Relaxed structures: LaYAl2O6

Biaxial strain was applied to LaYAl2O6 in the (001) plane. Positive strain is tensile. The atoms and the rest of the lattice relaxed, so that the only stress is the imposed one.

LaYAl2O6 (I-42m), +0.8% biaxial strain in the (001) plane, relaxed in PBEsol (VASP):
{"group": "I-42m", "cell": {"a": 5.299, "c": 7.496}, "sites": [["Al", "4d", 0, 0.5, 0.25], ["La", "2b", 0, 0, 0.5], ["O", "4c", 0, 0.5, 0], ["O", "8i", 0.1997, 0.1997, 0.7618], ["Y", "2a", 0, 0, 0]]}

LaYAl2O6 (I-42m), +1.6% biaxial strain in the (001) plane, relaxed in PBEsol (VASP):
{"group": "I-42m", "cell": {"a": 5.341, "c": 7.455}, "sites": [["Al", "4d", 0, 0.5, 0.25], ["La", "2b", 0, 0, 0.5], ["O", "4c", 0, 0.5, 0], ["O", "8i", 0.1996, 0.1996, 0.7616], ["Y", "2a", 0, 0, 0]]}

LaYAl2O6 (I-42m), +2.4% biaxial strain in the (001) plane, relaxed in PBEsol (VASP):
{"group": "I-42m", "cell": {"a": 5.384, "c": 7.417}, "sites": [["Al", "4d", 0, 0.5, 0.25], ["La", "2b", 0, 0, 0.5], ["O", "4c", 0, 0.5, 0], ["O", "8i", 0.1994, 0.1994, 0.7615], ["Y", "2a", 0, 0, 0]]}

LaYAl2O6 (I-42m), +2.4% biaxial strain in the (001) plane, other dimensions held, relaxed in PBEsol (VASP):
{"group": "I-42m", "cell": {"a": 5.384, "c": 7.538}, "sites": [["Al", "4d", 0, 0.5, 0.25], ["La", "2b", 0, 0, 0.5], ["O", "4c", 0, 0.5, 0], ["O", "8i", 0.198, 0.198, 0.7618], ["Y", "2a", 0, 0, 0]]}
